Relaxed structures: Tl3Cu3Ta2S8

In Tl3Cu3Ta2S8, one Cu atom in 6 (site 2 of 2) was replaced by Zn or Cd. All runs used one cell of 32 atoms, in which the atoms and the lattice relaxed.

Tl3Cu3Ta2S8 (P1), relaxed in r2SCAN:
32
Lattice="-0.8243 5.5417 7.3461 -0.8242 -5.5411 7.3456 9.8801 -2.7707 0.0088" pbc="T T T"
Cu 7.158 -1.433 2.37
S 5.326 -0.055 2.722
S 1.483 -0.143 3.228
Cu -0.412 -1.418 3.673
S 7.573 -2.914 4.126
S 3.73 -2.826 4.632
Cu 1.897 -4.204 4.985
Cu 1.897 1.338 4.985
Ta 1.984 -1.434 5.066
S 0.138 -2.735 5.517
S 0.138 2.806 5.517
Tl 5.529 -5.41 5.795
Tl 5.529 0.131 5.795
S 2.428 -5.552 6.804
S 2.428 -0.011 6.805
Tl -0.825 -0.068 7.345
Tl -0.825 5.474 7.345
S 5.804 -2.781 7.896
S 5.804 2.76 7.896
Tl 2.703 -2.639 8.906
Tl 2.703 2.902 8.906
S 8.093 -5.505 9.184
S 8.093 0.036 9.184
Ta 6.248 -4.205 9.634
Ta 6.248 1.337 9.635
Cu 6.334 -1.432 9.716
S 4.502 -0.055 10.068
S 0.659 -0.143 10.574
Cu -1.236 -1.418 11.019
S 6.749 -2.913 11.472
S 2.906 -2.825 11.978
Ta 1.16 -1.434 12.412

Tl3Cu3Ta2S8 (P1), relaxed in PBEsol:
32
Lattice="-0.7933 5.4795 7.1869 -0.7933 -5.4785 7.1862 9.6709 -2.7395 0.0267" pbc="T T T"
Cu 7.001 -1.418 2.325
S 5.167 -0.072 2.667
S 1.475 -0.136 3.14
Cu -0.397 -1.405 3.593
S 7.402 -2.876 4.073
S 3.711 -2.811 4.546
Cu 1.876 -4.158 4.888
Cu 1.876 1.321 4.888
Ta 1.968 -1.42 4.983
S 0.122 -2.721 5.418
S 0.122 2.758 5.419
Tl 5.42 -5.327 5.686
Tl 5.42 0.152 5.687
S 2.4 -5.465 6.714
S 2.4 0.014 6.714
Tl -0.794 -0.092 7.185
Tl -0.794 5.387 7.186
S 5.685 -2.724 7.686
S 5.685 2.755 7.686
Tl 2.664 -2.587 8.713
Tl 2.664 2.892 8.714
S 7.962 -5.46 8.982
S 7.962 0.019 8.982
Ta 6.117 -4.159 9.417
Ta 6.117 1.32 9.417
Cu 6.208 -1.418 9.512
S 4.374 -0.071 9.854
S 0.682 -0.136 10.326
Cu -1.19 -1.405 10.78
S 6.609 -2.875 11.26
S 2.917 -2.811 11.732
Ta 1.174 -1.419 12.17

Zn substituting for Cu (site 2 of 2) in Tl3Cu3Ta2S8 (P1), 1 in 6, relaxed in r2SCAN:
32
Lattice="-0.8252 5.6393 7.3058 -0.8177 -5.5781 7.27 9.8523 -2.8108 -0.0004" pbc="T T T"
Cu 7.134 -1.451 2.357
S 5.305 -0.061 2.716
S 1.465 -0.179 3.172
Cu 9.422 -4.268 3.664
S 7.545 -2.967 4.1
S 3.717 -2.883 4.584
Cu 1.866 -4.229 4.927
Zn 1.839 1.376 4.904
Ta 1.986 -1.492 5.02
S 0.134 -2.774 5.493
S 0.137 2.868 5.512
Tl 5.601 -5.4 5.731
Tl 5.636 0.158 5.764
S 2.478 -5.567 6.737
S 2.473 -0.015 6.718
Tl 9.003 -8.288 7.248
Tl 8.961 -2.768 7.339
S 5.767 -2.777 7.831
S 5.773 2.837 7.837
Tl 2.738 -2.73 8.77
Tl 2.742 2.898 8.8
S 8.063 -5.54 9.097
S 8.058 0.061 9.11
Ta 6.22 -4.224 9.555
Cu 6.31 -1.419 9.649
Ta 6.222 1.386 9.556
S 4.48 -0.022 9.978
S 0.625 -0.064 10.484
Cu 8.616 -4.197 10.932
S 6.717 -2.933 11.397
S 2.871 -2.806 11.873
Ta 1.157 -1.329 12.321

Zn substituting for Cu (site 2 of 2) in Tl3Cu3Ta2S8 (P1), 1 in 6, relaxed in PBEsol:
32
Lattice="-0.8209 5.5688 7.1165 -0.7985 -5.4889 7.0684 9.6987 -2.784 -0.0055" pbc="T T T"
Cu 6.999 -1.44 2.297
S 5.17 -0.083 2.631
S 1.447 -0.182 3.068
Cu 9.276 -4.218 3.583
S 7.406 -2.938 4.023
S 3.691 -2.836 4.451
Cu 1.859 -4.173 4.812
Zn 1.838 1.366 4.78
Ta 1.966 -1.459 4.946
S 0.119 -2.751 5.397
S 0.096 2.834 5.407
Tl 5.487 -5.291 5.572
Tl 5.486 0.199 5.618
S 2.452 -5.478 6.62
S 2.405 0.054 6.636
Tl 8.876 -8.203 7.078
Tl 8.849 -2.777 7.183
S 5.699 -2.706 7.536
S 5.698 2.837 7.557
Tl 2.761 -2.711 8.372
Tl 2.746 2.843 8.51
S 7.952 -5.479 8.843
S 7.948 0.037 8.86
Ta 6.106 -4.162 9.268
Ta 6.113 1.366 9.271
Cu 6.185 -1.398 9.38
S 4.362 -0.027 9.694
S 0.62 -0.042 10.185
Cu 8.471 -4.123 10.649
S 6.584 -2.88 11.119
S 2.868 -2.744 11.457
Ta 1.15 -1.322 12.017

Cd substituting for Cu (site 2 of 2) in Tl3Cu3Ta2S8 (P1), 1 in 6, spin-polarized, relaxed in r2SCAN:
32
Lattice="-0.7853 5.6539 7.4055 -0.7385 -5.6421 7.4018 9.8682 -2.865 0.0905" pbc="T T T"
Cu 7.219 -1.507 2.503
S 5.381 -0.122 2.872
S 1.635 -0.507 2.969
Cu -0.322 -1.597 3.566
S 7.693 -3.087 4.174
S 3.818 -2.902 4.607
Cu 2 -4.241 5.014
Ta 2.047 -1.519 5.046
Cd 1.398 1.271 5.06
S 0.2 -2.809 5.496
Tl 5.65 -5.415 5.803
S -0.057 3.244 5.759
Tl 5.662 -0.01 5.989
S 2.548 -5.531 6.867
S 2.713 -0.333 6.941
Tl -0.677 -0.19 7.443
Tl -0.7 -5.446 7.577
S 5.895 -2.952 8.014
S 5.893 2.809 8.051
Tl 2.858 -2.642 8.991
Tl 2.761 2.963 8.969
S 8.107 -0.052 9.229
S 8.228 -5.596 9.47
Ta 6.327 1.316 9.733
Ta 6.332 -4.32 9.81
Cu 6.343 -1.499 9.782
S 4.563 -0.061 10.173
S 0.748 -0.088 10.708
Cu 8.679 -4.123 11.258
S 6.74 -2.926 11.59
S 2.809 -2.85 12.208
Ta 1.187 -1.313 12.602

Cd substituting for Cu (site 2 of 2) in Tl3Cu3Ta2S8 (P1), 1 in 6, spin-polarized, relaxed in PBEsol:
32
Lattice="-0.7501 5.6268 7.2961 -0.7204 -5.5332 7.2284 9.6472 -2.8159 0.0857" pbc="T T T"
Cu 7.055 -1.459 2.453
S 5.221 -0.103 2.816
S 1.612 -0.457 2.903
Cu -0.318 -1.561 3.483
S 7.503 -3.026 4.101
S 3.772 -2.875 4.491
Cu 1.954 -4.19 4.885
Ta 2.015 -1.499 4.961
Cd 1.399 1.276 4.989
S 0.163 -2.788 5.378
Tl 5.532 -5.233 5.656
S -0.07 3.196 5.715
Tl 5.532 0.253 5.856
S 2.496 -5.419 6.761
S 2.641 -0.312 6.859
Tl -0.649 -0.17 7.293
Tl -0.681 -5.352 7.398
S 5.776 -2.811 7.795
S 5.751 2.899 7.878
Tl 2.713 3.011 8.79
Tl 2.833 -2.577 8.871
S 7.966 0.012 9.037
S 8.085 -5.488 9.263
Ta 6.183 1.374 9.534
Ta 6.196 -4.199 9.576
Cu 6.207 -1.411 9.579
S 4.426 -0.008 9.972
S 0.77 -0.058 10.491
Cu 8.502 -4.037 11.044
S 6.59 -2.825 11.375
S 2.832 -2.783 12.014
Ta 1.196 -1.255 12.404
